Relaxed structures: Li3TaO4

A uniaxial stress strained Li3TaO4 along [001]. Positive strain is tensile. The atoms and the rest of the lattice relaxed, so that the only stress is the imposed one.

Li3TaO4 (Pmn21), relaxed in r2SCAN:
{"group": "Pmn2_1", "cell": {"a": 6.51, "b": 5.606, "c": 4.894}, "sites": [["Li", "2a", 0, 0.8129, 0.4881], ["Li", "4b", 0.2456, 0.6602, 0.9865], ["O", "2a", 0, 0.1656, 0.3732], ["O", "2a", 0, 0.8458, 0.886], ["O", "4b", 0.2355, 0.3242, 0.8851], ["Ta", "2a", 0, 0.1634, 0.9936]]}

Li3TaO4 (Pmn21), -0.5% uniaxial strain along [001], relaxed in r2SCAN:
{"group": "Pmn2_1", "cell": {"a": 6.521, "b": 5.616, "c": 4.867}, "sites": [["Li", "2a", 0, 0.8124, 0.4871], ["Li", "4b", 0.2451, 0.6601, 0.9855], ["O", "2a", 0, 0.1655, 0.3747], ["O", "2a", 0, 0.8458, 0.8867], ["O", "4b", 0.2354, 0.3242, 0.8858], ["Ta", "2a", 0, 0.1633, 0.993]]}

Li3TaO4 (Pmn21), -0.5% uniaxial strain along [001], relaxed in PBEsol:
{"group": "Pmn2_1", "cell": {"a": 6.538, "b": 5.635, "c": 4.83}, "sites": [["Li", "2a", 0, 0.8129, 0.4851], ["Li", "4b", 0.2445, 0.6603, 0.9836], ["O", "2a", 0, 0.1654, 0.3774], ["O", "2a", 0, 0.8457, 0.8878], ["O", "4b", 0.2354, 0.3244, 0.8872], ["Ta", "2a", 0, 0.1632, 0.9923]]}

Li3TaO4 (Pmn21), +0.5% uniaxial strain along [001], relaxed in r2SCAN:
{"group": "Pmn2_1", "cell": {"a": 6.502, "b": 5.599, "c": 4.916}, "sites": [["Li", "2a", 0, 0.8133, 0.4888], ["Li", "4b", 0.246, 0.6603, 0.9873], ["O", "2a", 0, 0.1657, 0.372], ["O", "2a", 0, 0.8458, 0.8856], ["O", "4b", 0.2356, 0.3242, 0.8846], ["Ta", "2a", 0, 0.1634, 0.994]]}

Li3TaO4 (Pmn21), +0.5% uniaxial strain along [001], relaxed in PBEsol:
{"group": "Pmn2_1", "cell": {"a": 6.518, "b": 5.617, "c": 4.878}, "sites": [["Li", "2a", 0, 0.8138, 0.4869], ["Li", "4b", 0.2453, 0.6605, 0.9855], ["O", "2a", 0, 0.1655, 0.3746], ["O", "2a", 0, 0.8457, 0.8866], ["O", "4b", 0.2356, 0.3243, 0.8859], ["Ta", "2a", 0, 0.1633, 0.9934]]}

Li3TaO4 (Pmn21), +1% uniaxial strain along [001], relaxed in r2SCAN:
{"group": "Pmn2_1", "cell": {"a": 6.492, "b": 5.59, "c": 4.941}, "sites": [["Li", "2a", 0, 0.8138, 0.4896], ["Li", "4b", 0.2464, 0.6605, 0.9881], ["O", "2a", 0, 0.1657, 0.3706], ["O", "2a", 0, 0.8458, 0.8851], ["O", "4b", 0.2356, 0.3242, 0.8841], ["Ta", "2a", 0, 0.1635, 0.9945]]}

Li3TaO4 (Pmn21), +1% uniaxial strain along [001], relaxed in PBEsol:
{"group": "Pmn2_1", "cell": {"a": 6.508, "b": 5.609, "c": 4.902}, "sites": [["Li", "2a", 0, 0.8142, 0.4878], ["Li", "4b", 0.2457, 0.6607, 0.9864], ["O", "2a", 0, 0.1656, 0.3732], ["O", "2a", 0, 0.8457, 0.886], ["O", "4b", 0.2356, 0.3243, 0.8853], ["Ta", "2a", 0, 0.1633, 0.9939]]}

Li3TaO4 (Pmn21), +1% uniaxial strain along [001], other dimensions held, relaxed in r2SCAN:
{"group": "Pmn2_1", "cell": {"a": 6.512, "b": 5.606, "c": 4.941}, "sites": [["Li", "2a", 0, 0.8138, 0.4894], ["Li", "4b", 0.2461, 0.6606, 0.9878], ["O", "2a", 0, 0.166, 0.3705], ["O", "2a", 0, 0.8466, 0.8855], ["O", "4b", 0.2352, 0.324, 0.8845], ["Ta", "2a", 0, 0.1636, 0.9944]]}

Li3TaO4 (Pmn21), +1% uniaxial strain along [001], other dimensions held, relaxed in PBEsol:
{"group": "Pmn2_1", "cell": {"a": 6.528, "b": 5.626, "c": 4.902}, "sites": [["Li", "2a", 0, 0.8144, 0.4875], ["Li", "4b", 0.2455, 0.6608, 0.9861], ["O", "2a", 0, 0.1658, 0.373], ["O", "2a", 0, 0.8466, 0.8864], ["O", "4b", 0.2352, 0.3241, 0.8857], ["Ta", "2a", 0, 0.1635, 0.9937]]}
